Relaxed structures: Li2CaPbBr6

In Li2CaPbBr6, a fraction x of the Li atoms was replaced by Ag. Every composition used one cell of 10 atoms with 2 of these sites, and the atoms and the lattice relaxed.

Li2CaPbBr6 (R3), relaxed in r2SCAN:
{"group": "R3", "cell": {"a": 7.187, "c": 19.425}, "sites": [["Br", "9b", 0.0317, 0.3383, 0.5712], ["Br", "9b", 0.0544, 0.7123, 0.0694], ["Ca", "3a", 0, 0, 0.3034], ["Li", "3a", 0, 0, 0.4994], ["Li", "3a", 0, 0, 0.9991], ["Pb", "3a", 0, 0, 0.8002]]}

LiAgCaPbBr6 (R3), relaxed in PBEsol:
{"group": "R3", "cell": {"a": 7.156, "c": 19.441}, "sites": [["Ag", "3a", 0, 0, 0.0063], ["Br", "9b", 0.0172, 0.6329, 0.2625], ["Br", "9b", 0.0262, 0.3364, 0.0959], ["Ca", "3a", 0, 0, 0.6954], ["Li", "3a", 0, 0, 0.5037], ["Pb", "3a", 0, 0, 0.1958]]}

Ag2CaPbBr6 (R3), relaxed in r2SCAN:
{"group": "R3", "cell": {"a": 7.306, "c": 20.055}, "sites": [["Ag", "3a", 0, 0, 0.4988], ["Ag", "3a", 0, 0, 0.9946], ["Br", "9b", 0.0171, 0.3426, 0.5706], ["Br", "9b", 0.0384, 0.6905, 0.0683], ["Ca", "3a", 0, 0, 0.3084], ["Pb", "3a", 0, 0, 0.8054]]}
